Relaxed structures: Cd2SSe

Shear strain was applied to Cd2SSe between [100] and [010]. The strain is the decrease of the right angle between them, in hundredths of a radian. Indices refer to the conventional cell of the ordered crystal (Pmn21). On the hexagonal axes of the simpler crystal in which S and Se aren't told apart, [010] is of the type <10-10> and [100] is of the type <11-20>. Only the atoms relaxed in the strained cells.

Cd2SSe (Pmn21), +1.2% shear strain between [100] and [010], relaxed in LDA (GPAW):
{"group": "P2_1", "cell": {"a": 4.15, "b": 6.772, "c": 7.201, "beta": 90.69}, "sites": [["Cd", "2a", 0.2487, 0.5092, 0.0933], ["Cd", "2a", 0.2499, 0.9898, 0.4265], ["S", "2a", 0.247, 0.6208, 0.4223], ["Se", "2a", 0.2545, 0.1262, 0.0894]]}

Cd2SSe (Pmn21), +2.4% shear strain between [100] and [010], relaxed in LDA (GPAW):
{"group": "P2_1", "cell": {"a": 4.15, "b": 6.772, "c": 7.202, "beta": 91.38}, "sites": [["Cd", "2a", 0.2475, 0.5092, 0.0932], ["Cd", "2a", 0.2499, 0.9898, 0.4266], ["S", "2a", 0.244, 0.6208, 0.4222], ["Se", "2a", 0.2589, 0.1262, 0.0896]]}

Cd2SSe (Pmn21), +3.6% shear strain between [100] and [010], relaxed in LDA (GPAW):
{"group": "P2_1", "cell": {"a": 4.151, "b": 6.772, "c": 7.202, "beta": 92.06}, "sites": [["Cd", "2a", 0.2461, 0.5091, 0.093], ["Cd", "2a", 0.2496, 0.9898, 0.4267], ["S", "2a", 0.2411, 0.6208, 0.422], ["Se", "2a", 0.2636, 0.1262, 0.0899]]}
